Relaxed structures: BaPb3

Biaxial strain was applied to BaPb3 in the (0001) plane. Positive strain is tensile. The atoms and the rest of the lattice relaxed, so that the only stress is the imposed one.

BaPb3 (R-3m), relaxed in optB88-vdW (CP2K):
{"group": "R-3m", "cell": {"a": 7.556, "c": 26.722}, "sites": [["Ba", "3a", 0, 0, 0], ["Ba", "6c", 0, 0, 0.2172], ["Pb", "9e", 0, 0.5, 0], ["Pb", "18h", 0.0411, 0.5205, 0.2234]]}

BaPb3 (R-3m), -1.6% biaxial strain in the (0001) plane, relaxed in r2SCAN (VASP):
{"group": "R-3m", "cell": {"a": 7.303, "c": 26.063}, "sites": [["Ba", "3a", 0, 0, 0], ["Ba", "6c", 0, 0, 0.2168], ["Pb", "9e", 0, 0.5, 0], ["Pb", "18h", 0.0434, 0.5217, 0.2234]]}

BaPb3 (R-3m), -1.6% biaxial strain in the (0001) plane, relaxed in PBEsol (Quantum ESPRESSO):
{"group": "R-3m", "cell": {"a": 7.16, "c": 25.733}, "sites": [["Ba", "3a", 0, 0, 0], ["Ba", "6c", 0, 0, 0.2177], ["Pb", "9e", 0, 0.5, 0], ["Pb", "18h", 0.0364, 0.5182, 0.223]]}

BaPb3 (R-3m), -1.6% biaxial strain in the (0001) plane, relaxed in optB88-vdW (CP2K):
{"group": "R-3m", "cell": {"a": 7.437, "c": 27.038}, "sites": [["Ba", "3a", 0, 0, 0], ["Ba", "6c", 0, 0, 0.218], ["Pb", "9e", 0, 0.5, 0], ["Pb", "18h", 0.0379, 0.519, 0.2232]]}

BaPb3 (R-3m), -0.8% biaxial strain in the (0001) plane, relaxed in r2SCAN (VASP):
{"group": "R-3m", "cell": {"a": 7.363, "c": 25.925}, "sites": [["Ba", "3a", 0, 0, 0], ["Ba", "6c", 0, 0, 0.2165], ["Pb", "9e", 0, 0.5, 0], ["Pb", "18h", 0.0451, 0.5226, 0.2235]]}

BaPb3 (R-3m), -0.8% biaxial strain in the (0001) plane, relaxed in PBEsol (Quantum ESPRESSO):
{"group": "R-3m", "cell": {"a": 7.219, "c": 25.604}, "sites": [["Ba", "3a", 0, 0, 0], ["Ba", "6c", 0, 0, 0.2173], ["Pb", "9e", 0, 0.5, 0], ["Pb", "18h", 0.0383, 0.5192, 0.2231]]}

BaPb3 (R-3m), -0.8% biaxial strain in the (0001) plane, relaxed in optB88-vdW (CP2K):
{"group": "R-3m", "cell": {"a": 7.498, "c": 26.868}, "sites": [["Ba", "3a", 0, 0, 0], ["Ba", "6c", 0, 0, 0.2175], ["Pb", "9e", 0, 0.5, 0], ["Pb", "18h", 0.0395, 0.5198, 0.2232]]}

BaPb3 (R-3m), +0.8% biaxial strain in the (0001) plane, relaxed in r2SCAN (VASP):
{"group": "R-3m", "cell": {"a": 7.482, "c": 25.684}, "sites": [["Ba", "3a", 0, 0, 0], ["Ba", "6c", 0, 0, 0.2159], ["Pb", "9e", 0, 0.5, 0], ["Pb", "18h", 0.0486, 0.5243, 0.2238]]}

BaPb3 (R-3m), +0.8% biaxial strain in the (0001) plane, relaxed in PBEsol (Quantum ESPRESSO):
{"group": "R-3m", "cell": {"a": 7.335, "c": 25.348}, "sites": [["Ba", "3a", 0, 0, 0], ["Ba", "6c", 0, 0, 0.2167], ["Pb", "9e", 0, 0.5, 0], ["Pb", "18h", 0.0418, 0.5209, 0.2234]]}

BaPb3 (R-3m), +0.8% biaxial strain in the (0001) plane, relaxed in optB88-vdW (CP2K):
{"group": "R-3m", "cell": {"a": 7.619, "c": 26.574}, "sites": [["Ba", "3a", 0, 0, 0], ["Ba", "6c", 0, 0, 0.217], ["Pb", "9e", 0, 0.5, 0], ["Pb", "18h", 0.0426, 0.5213, 0.2234]]}

BaPb3 (R-3m), +1.6% biaxial strain in the (0001) plane, relaxed in r2SCAN (VASP):
{"group": "R-3m", "cell": {"a": 7.541, "c": 25.566}, "sites": [["Ba", "3a", 0, 0, 0], ["Ba", "6c", 0, 0, 0.2157], ["Pb", "9e", 0, 0.5, 0], ["Pb", "18h", 0.0503, 0.5252, 0.2239]]}

BaPb3 (R-3m), +1.6% biaxial strain in the (0001) plane, relaxed in PBEsol (Quantum ESPRESSO):
{"group": "R-3m", "cell": {"a": 7.393, "c": 25.222}, "sites": [["Ba", "3a", 0, 0, 0], ["Ba", "6c", 0, 0, 0.2164], ["Pb", "9e", 0, 0.5, 0], ["Pb", "18h", 0.0433, 0.5216, 0.2235]]}

BaPb3 (R-3m), +1.6% biaxial strain in the (0001) plane, relaxed in optB88-vdW (CP2K):
{"group": "R-3m", "cell": {"a": 7.679, "c": 26.431}, "sites": [["Ba", "3a", 0, 0, 0], ["Ba", "6c", 0, 0, 0.2167], ["Pb", "9e", 0, 0.5, 0], ["Pb", "18h", 0.0441, 0.5221, 0.2235]]}

BaPb3 (R-3m), +1.6% biaxial strain in the (0001) plane, other dimensions held, relaxed in r2SCAN (VASP):
{"group": "R-3m", "cell": {"a": 7.541, "c": 25.803}, "sites": [["Ba", "3a", 0, 0, 0], ["Ba", "6c", 0, 0, 0.2158], ["Pb", "9e", 0, 0.5, 0], ["Pb", "18h", 0.0505, 0.5253, 0.2238]]}

BaPb3 (R-3m), +1.6% biaxial strain in the (0001) plane, other dimensions held, relaxed in PBEsol (Quantum ESPRESSO):
{"group": "R-3m", "cell": {"a": 7.393, "c": 25.477}, "sites": [["Ba", "3a", 0, 0, 0], ["Ba", "6c", 0, 0, 0.2164], ["Pb", "9e", 0, 0.5, 0], ["Pb", "18h", 0.0439, 0.522, 0.2235]]}

BaPb3 (R-3m), +1.6% biaxial strain in the (0001) plane, other dimensions held, relaxed in optB88-vdW (CP2K):
{"group": "R-3m", "cell": {"a": 7.679, "c": 26.724}, "sites": [["Ba", "3a", 0, 0, 0], ["Ba", "6c", 0, 0, 0.2168], ["Pb", "9e", 0, 0.5, 0], ["Pb", "18h", 0.0444, 0.5222, 0.2235]]}
